Relaxed structures: ZnMoO4

Hydrostatic pressure was applied to ZnMoO4. The atoms and the lattice relaxed at each pressure.

ZnMoO4 (I41/a), relaxed in PBEsol+U (VASP):
{"group": "I4_1/a", "origin": 2, "cell": {"a": 4.773, "c": 11.274}, "sites": [["Mo", "4a", 0, 0.25, 0.125], ["O", "16f", 0.2301, 0.493, 0.2006], ["Zn", "4b", 0, 0.25, 0.625]]}

ZnMoO4 (I41/a), relaxed in TM (VASP):
{"group": "I4_1/a", "origin": 2, "cell": {"a": 4.85, "c": 11.173}, "sites": [["Mo", "4b", 0, 0.25, 0.625], ["O", "16f", 0.2022, 0.0011, 0.2949], ["Zn", "4a", 0, 0.25, 0.125]]}

ZnMoO4 (I41/a), relaxed in B1WC (VASP):
{"group": "I4_1/a", "origin": 2, "cell": {"a": 4.781, "c": 11.436}, "sites": [["Mo", "4b", 0, 0.25, 0.625], ["O", "16f", 0.2107, 0.4969, 0.7009], ["Zn", "4a", 0, 0.25, 0.125]]}

ZnMoO4 (I41/a), relaxed in LDA (SIESTA) (doubtful: it relaxed to a cell whose proportions differ from the given one's by over 8%):
{"group": "I4_1/a", "origin": 2, "cell": {"a": 4.806, "c": 10.704}, "sites": [["Mo", "4b", 0, 0.25, 0.625], ["O", "16f", 0.2077, 0.0001, 0.2914], ["Zn", "4a", 0, 0.25, 0.125]]}

ZnMoO4 (I41/a), at 4 GPa, relaxed in r2SCAN (our DFT code):
{"group": "I4_1/a", "origin": 2, "cell": {"a": 4.785, "c": 11.191}, "sites": [["Mo", "4b", 0, 0.25, 0.625], ["O", "16f", 0.2112, 0.4986, 0.7027], ["Zn", "4a", 0, 0.25, 0.125]]}

ZnMoO4 (I41/a), at 4 GPa, relaxed in PBEsol (our DFT code):
{"group": "I4_1/a", "origin": 2, "cell": {"a": 4.781, "c": 11.022}, "sites": [["Mo", "4b", 0, 0.25, 0.625], ["O", "16f", 0.2145, 0.4974, 0.7041], ["Zn", "4a", 0, 0.25, 0.125]]}

ZnMoO4 (I41/a), at 4 GPa, relaxed in PBEsol+U (VASP):
{"group": "I4_1/a", "origin": 2, "cell": {"a": 4.762, "c": 10.763}, "sites": [["Mo", "4b", 0, 0.25, 0.625], ["O", "16f", 0.2387, 0.0097, 0.5464], ["Zn", "4a", 0, 0.25, 0.125]]}

ZnMoO4 (I41/a), at 4 GPa, relaxed in TM (VASP):
{"group": "I4_1/a", "origin": 2, "cell": {"a": 4.832, "c": 10.849}, "sites": [["Mo", "4b", 0, 0.25, 0.625], ["O", "16f", 0.2017, 0.0019, 0.292], ["Zn", "4a", 0, 0.25, 0.125]]}

ZnMoO4 (I41/a), at 4 GPa, relaxed in HSE06 (our DFT code):
{"group": "I4_1/a", "origin": 2, "cell": {"a": 4.773, "c": 11.49}, "sites": [["Mo", "4b", 0, 0.25, 0.625], ["O", "16f", 0.2068, 0.4978, 0.7005], ["Zn", "4a", 0, 0.25, 0.125]]}

ZnMoO4 (I41/a), at 4 GPa, relaxed in B1WC (VASP):
{"group": "I4_1/a", "origin": 2, "cell": {"a": 4.772, "c": 10.974}, "sites": [["Mo", "4b", 0, 0.25, 0.625], ["O", "16f", 0.2104, 0.4974, 0.7045], ["Zn", "4a", 0, 0.25, 0.125]]}

ZnMoO4 (I41/a), at 8 GPa, relaxed in r2SCAN (our DFT code):
{"group": "I4_1/a", "origin": 2, "cell": {"a": 4.77, "c": 10.884}, "sites": [["Mo", "4a", 0, 0.25, 0.125], ["O", "16f", 0.2118, 0.4989, 0.2052], ["Zn", "4b", 0, 0.25, 0.625]]}

ZnMoO4 (I41/a), at 8 GPa, relaxed in PBEsol (our DFT code):
{"group": "I4_1/a", "origin": 2, "cell": {"a": 4.763, "c": 10.729}, "sites": [["Mo", "4b", 0, 0.25, 0.625], ["O", "16f", 0.2172, 0.4968, 0.7064], ["Zn", "4a", 0, 0.25, 0.125]]}

ZnMoO4 (I41/a), at 8 GPa, relaxed in PBEsol+U (VASP) (doubtful: it relaxed to a cell whose proportions differ from the given one's by over 8%):
{"group": "I4_1/a", "origin": 2, "cell": {"a": 4.818, "c": 9.76}, "sites": [["Mo", "4b", 0, 0.25, 0.625], ["O", "16f", 0.1954, 0.0459, 0.7985], ["Zn", "4a", 0, 0.25, 0.125]]}

ZnMoO4 (I41/a), at 8 GPa, relaxed in TM (VASP):
{"group": "I4_1/a", "origin": 2, "cell": {"a": 4.812, "c": 10.634}, "sites": [["Mo", "4b", 0, 0.25, 0.625], ["O", "16f", 0.2021, 0.002, 0.2899], ["Zn", "4a", 0, 0.25, 0.125]]}

ZnMoO4 (I41/a), at 8 GPa, relaxed in HSE06 (our DFT code):
{"group": "I4_1/a", "origin": 2, "cell": {"a": 4.767, "c": 11.032}, "sites": [["Mo", "4b", 0, 0.25, 0.625], ["O", "16f", 0.2054, 0.4987, 0.704], ["Zn", "4a", 0, 0.25, 0.125]]}

ZnMoO4 (I41/a), at 8 GPa, relaxed in B1WC (VASP):
{"group": "I4_1/a", "origin": 2, "cell": {"a": 4.755, "c": 10.705}, "sites": [["Mo", "4a", 0, 0.25, 0.125], ["O", "16f", 0.2116, 0.4974, 0.2068], ["Zn", "4b", 0, 0.25, 0.625]]}

ZnMoO4 (I41/a), at 12 GPa, relaxed in r2SCAN (our DFT code):
{"group": "I4_1/a", "origin": 2, "cell": {"a": 4.752, "c": 10.668}, "sites": [["Mo", "4a", 0, 0.25, 0.125], ["O", "16f", 0.2133, 0.4988, 0.207], ["Zn", "4b", 0, 0.25, 0.625]]}

ZnMoO4 (I41/a), at 12 GPa, relaxed in PBEsol (our DFT code):
{"group": "I4_1/a", "origin": 2, "cell": {"a": 4.743, "c": 10.52}, "sites": [["Mo", "4b", 0, 0.25, 0.625], ["O", "16f", 0.2213, 0.4956, 0.7079], ["Zn", "4a", 0, 0.25, 0.125]]}

ZnMoO4 (I41/a), at 12 GPa, relaxed in PBEsol+U (VASP) (doubtful: it relaxed to a cell whose proportions differ from the given one's by over 8%):
{"group": "I4_1/a", "origin": 2, "cell": {"a": 4.808, "c": 9.64}, "sites": [["Mo", "4a", 0, 0.25, 0.125], ["O", "16f", 0.1914, 0.0472, 0.2982], ["Zn", "4b", 0, 0.25, 0.625]]}

ZnMoO4 (I41/a), at 12 GPa, relaxed in TM (VASP):
{"group": "I4_1/a", "origin": 2, "cell": {"a": 4.79, "c": 10.475}, "sites": [["Mo", "4b", 0, 0.25, 0.625], ["O", "16f", 0.2037, 0.0019, 0.2884], ["Zn", "4a", 0, 0.25, 0.125]]}

ZnMoO4 (I41/a), at 12 GPa, relaxed in HSE06 (our DFT code):
{"group": "I4_1/a", "origin": 2, "cell": {"a": 4.753, "c": 10.758}, "sites": [["Mo", "4b", 0, 0.25, 0.625], ["O", "16f", 0.2057, 0.4989, 0.7064], ["Zn", "4a", 0, 0.25, 0.125]]}

ZnMoO4 (I41/a), at 12 GPa, relaxed in B1WC (VASP):
{"group": "I4_1/a", "origin": 2, "cell": {"a": 4.736, "c": 10.513}, "sites": [["Mo", "4b", 0, 0.25, 0.625], ["O", "16f", 0.2138, 0.497, 0.7085], ["Zn", "4a", 0, 0.25, 0.125]]}

ZnMoO4 (I41/a), at 12 GPa, relaxed in LDA (SIESTA):
{"group": "I4_1/a", "origin": 2, "cell": {"a": 4.732, "c": 10.192}, "sites": [["Mo", "4b", 0, 0.25, 0.625], ["O", "16f", 0.2287, 0.4936, 0.7114], ["Zn", "4a", 0, 0.25, 0.125]]}
